Crystal record: Mg2Cd4Se2S3Te (Cm)

Mg2Cd4Se2S3Te was built from Mg2Cd4Se5Te (Cm; itself made from CdSe by substitution) by replacing 60% of the Se by S in an ordered pattern.

HSE06: hybrid DFT (VASP), gave the structure
r2SCAN: meta-GGA DFT (VASP), relaxed for itself
PET-OMAD-S: machine-learned potential, relaxed for itself

Computing times, on virtual CPUs of a shared Intel Xeon server
Method | k-points | One run
HSE06 (VASP) | 3×2×3 | 4.6 min on 12 CPUs
r2SCAN (VASP) | 6×4×6 | 2.9 min on 12 CPUs
r2SCAN+rVV10 (VASP) | 6×4×6 | 8.3 min on 4 CPUs
MS0 (VASP) | 6×4×6 | 5 min on 4 CPUs
HSEsol (VASP) | 3×2×3 | 2.5 min on 16 CPUs
PET-OMAD-S | n/a | under 1 s on 1 CPU
One run is the wall time to compute the 12-atom cell from scratch, at fixed geometry with those k-points, plus any analysis of its bands, orbitals and charges, which differs between methods. Semilocal runs correct the energies, forces and stresses of HSE06 (VASP) for a coarse k-mesh, and a single run's time leaves them out.

Spin-orbit coupling is left out of the properties listed below, though the crystal holds Te. The formation energy's elemental references include the S8 molecule. The HSE06 k-mesh is coarse, which can put its gap about 0.1 eV off.

data_Mg2Cd4Se2S3Te
_symmetry_space_group_name_H-M 'Cm'
_symmetry_Int_Tables_number 8
_cell_length_a 22.065
_cell_length_b 4.261
_cell_length_c 7.392
_cell_angle_alpha 90
_cell_angle_beta 109.5
_cell_angle_gamma 90
loop_
_atom_site_label
_atom_site_fract_x
_atom_site_fract_y
_atom_site_fract_z
Mg1 0.9927 0 0.0184
Mg2 0.5017 0 0.4771
Se1 0.2093 0 0.8689
S1 0.8757 0 0.8777
S2 0.0385 0 0.3705
S3 0.71 0 0.3845
Se2 0.3778 0 0.3743
Cd1 0.6727 0 0.0187
Cd2 0.3353 0 0.9928
Cd3 0.1634 0 0.4853
Cd4 0.8344 0 0.5092
Te1 0.5386 0 0.8727

Property | HSE06 | r2SCAN | PET-OMAD-S
Band gap (eV) | 1.82 | 1.35 | n/a
Formation energy (eV/atom) | −0.919 | −0.958 | −0.765
Volume per atom (Å³) | 27.30 | 27.22 | 26.65
Bulk modulus (GPa) | n/a | n/a | 51

In HSE06 the gap is direct; the valence edge is mainly Te p. Local-orbital PBEsol+D3(BJ) in the program GPAW disagrees on the band gap, giving 0.78 eV. PBEsol in the program VASP disagrees on the band gap, giving 0.80 eV.

At 0 K, PET-OMAD-S finds no imaginary vibration in a supercell of 24 atoms.